Relaxed structures: Ge2C

The amount of N in Ge2C was varied, by putting it in place of one C atom in cells of 30 and 12 atoms. In each cell the atoms and the lattice relaxed.

N substituting for C in Ge2C (I-4m2), 10% N, relaxed in r2SCAN (VASP):
30
Lattice="-3.502 -6.9809 0 7.0046 -3.4907 0 -1.7513 5.2358 7.4409" pbc="T T T"
Ge -1.753 -5.264 0.005
Ge 5.256 -5.208 0.005
C 3.506 -8.711 1.056
C -0.006 -5.231 1.063
C 3.509 -5.24 1.063
C -0.003 -1.761 1.056
C 3.502 -1.745 1.064
Ge -0.003 -6.991 2.169
Ge 3.505 -6.981 2.173
Ge -0.003 -3.491 2.173
Ge 3.506 -3.481 2.169
Ge 0 0 2.162
Ge 1.748 -6.986 3.722
Ge -1.751 -3.49 3.723
Ge 1.755 -3.485 3.722
Ge -1.75 0.007 3.724
Ge 1.75 -0.007 3.724
Ge 1.751 -5.236 5.269
Ge -1.769 -1.743 5.272
Ge 1.697 -1.746 5.287
Ge -1.697 1.746 5.287
Ge 1.769 1.743 5.272
C -3.516 -1.75 6.364
C -0.034 -1.74 6.374
N 3.502 -1.745 6.39
C 0.034 1.74 6.374
C 3.516 1.75 6.364
Ge -0.004 -3.485 7.436
Ge 0 0 7.439
Ge 0.004 3.485 7.436

N substituting for C in Ge2C (I-4m2), 10% N, relaxed in PBEsol (VASP):
30
Lattice="-3.4905 -6.9606 0 6.9846 -3.4822 0 -1.7471 5.2214 7.4297" pbc="T T T"
Ge -1.746 -5.252 0.006
Ge 1.747 -5.221 0
Ge 5.24 -5.191 0.006
C 3.497 -8.687 1.05
C -0.003 -1.756 1.05
C -0.004 -5.216 1.059
C 3.499 -5.227 1.059
C 3.492 -1.741 1.058
Ge 0 0 2.142
Ge -0.003 -6.97 2.154
Ge 3.496 -6.963 2.16
Ge -0.002 -3.48 2.16
Ge 3.497 -3.473 2.154
Ge 1.743 -6.968 3.718
Ge -1.745 -3.48 3.719
Ge 1.751 -3.475 3.718
Ge -1.743 0.008 3.716
Ge 1.743 -0.008 3.716
Ge 1.747 -5.221 5.271
Ge -1.761 -1.736 5.274
Ge 1.697 -1.739 5.292
Ge -1.697 1.739 5.292
Ge 1.761 1.736 5.274
C -3.504 -1.746 6.357
C -0.032 -1.734 6.368
N 3.492 -1.741 6.385
C 0.032 1.734 6.368
C 3.504 1.746 6.357
Ge -0.004 -3.474 7.424
Ge 0.004 3.474 7.424

N substituting for C in Ge2C (I-4m2), 25% N, relaxed in r2SCAN (VASP):
12
Lattice="3.5366 3.4989 0 3.5371 -3.4995 0 1.7683 1.7495 -7.3983" pbc="T T T"
C 5.305 3.499 -6.363
C 5.305 0 -6.345
Ge 1.765 1.745 -5.24
Ge 5.308 1.753 -5.24
Ge 3.537 -1.75 -3.689
Ge 3.537 1.749 -3.695
Ge 3.576 0.004 -2.14
Ge 7.035 -0.005 -2.14
C 5.305 0 -1.081
N 1.768 0 -1.048
Ge 5.307 -1.73 -0.004
Ge 5.304 1.729 -0.004

N substituting for C in Ge2C (I-4m2), 25% N, relaxed in PBEsol (VASP):
12
Lattice="3.5255 3.494 0 3.5238 -3.4923 0 1.7628 1.747 -7.3781" pbc="T T T"
C 5.287 0.001 -6.333
C 5.288 3.494 -6.348
Ge 5.281 -1.748 -5.238
Ge 5.293 1.751 -5.238
Ge 3.524 -1.746 -3.676
Ge 3.525 1.747 -3.687
Ge 3.559 0.008 -2.124
Ge 7.015 -0.005 -2.124
C 5.287 0.001 -1.074
N 1.762 0 -1.042
Ge 5.288 -1.722 -0.003
Ge 5.286 1.724 -0.003
